Crystal record: TiMo2Ru (I4/mmm)

TiMo2Ru was modelled from TiTa2Ru (I4/mmm) by replacing Ta by Mo.

The DFT code relaxed the cell in r2SCAN, with the DFT code's soft PAW datasets, plane waves to 500 eV, Gaussian smearing of 0.1 eV. A copy was also relaxed with PBEsol.

Computing times, on virtual CPUs of a shared AMD EPYC server
Method | k-points | One run
r2SCAN | 9×9×9 | 52 s on 1 CPU
PBEsol | 9×9×9 | 34 s on 1 CPU
r2SCAN+SOC | 9×9×9 | 84 s on 2 CPUs
HSE06 | 7×7×7 | 36 s on 6 CPUs
One run is the wall time to compute the 8-atom cell from scratch, at fixed geometry with those k-points, plus any analysis of its bands, orbitals and charges, which differs between methods.

The resistivity is only the part that phonons cause in a perfect, ordered crystal, by the Boltzmann equation with harmonic phonons and no thermal expansion. In tests, half of 74 compounds measured 1.1 to 2 times r2SCAN's value, or 1.2 to 2.1 times PBEsol's, in part from their defects. A quarter measured more, carbides often several times as much, and a few about a third less than was computed. The mean over directions is the inverse of the mean conductivity, and is near a polycrystal's value.

The crystal is tetragonal (I4/mmm). Its primitive cell in POSCAR format:
TiMo2Ru
1.0
0 -4.3998 0
-4.3998 0 0
2.1999 -2.1999 -6.2355
Ti Ru Mo
2 2 4
Direct
0.127 0.873 0.7461
0.873 0.127 0.2539
0.75 0.75 0.5
0.25 0.25 0.5
0.5 0 0
0 0.5 0
0.3791 0.6209 0.2418
0.6209 0.3791 0.7582

At 0 K, r2SCAN finds no imaginary vibration in a supercell of 216 atoms.

Property | r2SCAN | PBEsol
Formation energy (eV/atom) | −0.254 | −0.227
Volume per atom (Å³) | 15.09 | 14.79
Resistivity from phonons at 300 K (mean over directions), in μΩ cm | 19.8 | 19.4
Bulk modulus (GPa) | n/a | 250

It has no band gap in r2SCAN, and the states at the Fermi level are mainly Mo d and Ru d. It has none in HSE06 either. The machine-learned potential PET-MAD-S 1.6 disagrees on the bulk modulus, giving 177 GPa.